Crystal record: Rb5Mn3O6 (I-42d)

The starting structure is that of Rb5Fe3O6 (I-42d), with Fe replaced by Mn.

VASP relaxed the atoms and the lattice in PBE+U, with PBE PAW potentials (O, Mn_pv, Rb_sv), a 520 eV cutoff, Gaussian smearing of 0.05 eV, U = 3.9 eV on Mn d and 4×4×4 k-points along the computed cell's own vectors. r2SCAN was run once at that geometry, with no U, from the same starting spins. The spins are collinear and spin–orbit coupling is left out, so no moment has an orbital part. An atom's moment is the part within a sphere round it, so the atoms' moments needn't add up to the cell's. In a test, such moments on V to Ni lay typically 0.2 to 0.4 μB from measured ordered moments. In a test, a search of spin orders like the one below ended with antiparallel spins for three in four known antiferromagnets, and with parallel ones for seven in eight ferromagnets.

Computing times, on virtual CPUs of a shared server
Method | k-points | Work | Runs | Total CPU time
PBE+U (VASP) | 4×4×4 | 1 cell of 28 atoms, relaxed | 6 | 12 h
r2SCAN (VASP) | 4×4×4 | 1 cell of 28 atoms, fixed geometry | 1 | 2.3 h
A total includes any relaxation, mostly from another method's geometry, and further runs for band edges, spin states, other properties or references, whose cells and meshes can differ.

In a metal, r2SCAN tends to overstate moments. The PBE+U formation energy is against the pure elements, each relaxed by the same method but with no U on Mn. It includes the fitted corrections of Wang et al. (2021) that the Materials Project uses: −0.687 eV for each O and −1.668 eV for each Mn. In a test on known compounds, such values lay typically 0.05 eV per atom from measured enthalpies, and over 0.18 in one case of ten. It doesn't show whether the crystal is stable against other compounds.

The crystal is tetragonal (I-42d). Its 28-atom cell in fractional coordinates:
a, b, c = 9.837, 9.837, 9.837 Å; α, β, γ = 126.21°, 126.21°, 79.55°
O 0.1048 0.4967 0.2603
O 0.6452 0.4055 0.8919
O 0.2364 0.8445 0.7397
O 0.5136 0.7533 0.1081
O 0.1555 0.8952 0.3919
O 0.5945 0.4864 0.2397
O 0.5033 0.7636 0.6081
O 0.2467 0.3548 0.7603
O 0.875 0.1504 0.7754
O 0.375 0.0996 0.2246
O 0.9004 0.125 0.2754
O 0.8496 0.625 0.7246
Mn 0.875 0.3659 0.9909
Mn 0.375 0.8841 0.0091
Mn 0.1159 0.125 0.4909
Mn 0.6341 0.625 0.5091
Mn 0.5 0.5 0
Mn 0.25 0.75 0.5
Rb 0 0 0
Rb 0.75 0.25 0.5
Rb 0.2425 0.2425 0
Rb 0.5075 0.0075 0.5
Rb 0.7575 0.7575 0
Rb 0.9925 0.4925 0.5
Rb 0.875 0.8385 0.4635
Rb 0.375 0.4115 0.5365
Rb 0.5885 0.125 0.9635
Rb 0.1615 0.625 0.0365

Spin moments in μB, in the same order of atoms:
PBE+U: 0.00 0.00 0.00 0.00 0.00 0.00 0.00 0.00 −0.01 −0.01 −0.01 −0.01 4.27 4.27 4.27 4.27 4.44 4.44 0.01 0.01 0.00 0.00 0.00 0.00 0.01 0.01 0.01 0.01
r2SCAN: 0.07 0.07 0.07 0.07 0.07 0.07 0.07 0.07 0.06 0.06 0.06 0.06 4.08 4.08 4.08 4.08 4.29 4.29 0.01 0.01 0.00 0.00 0.00 0.00 0.01 0.01 0.01 0.01

Property | Method and value
Net spin moment of the 28-atom cell | PBE+U gives 28.00 μB, r2SCAN gives 28.00 μB
Formation energy | PBE+U gives −1.621 eV/atom
Volume | PBE+U gives 21.39 Å³ per atom

In PBE+U the state given has parallel spins, and no gap or one of under 0.1 eV. Its spins started with sizes of 5 μB on Mn. The crystal was first relaxed from a start with parallel spins, and two other patterns of signs were then tried at that geometry. The first state is the one given. The nearest other had antiparallel spins that don't cancel, with a net moment of 18.45 μB for this cell, and lay 21 meV per atom of Mn above it. An order that wasn't tried may lie lower. The relaxation kept the symmetry of the atoms and their starting spins. Any distortions of under 0.02 Å were then averaged out.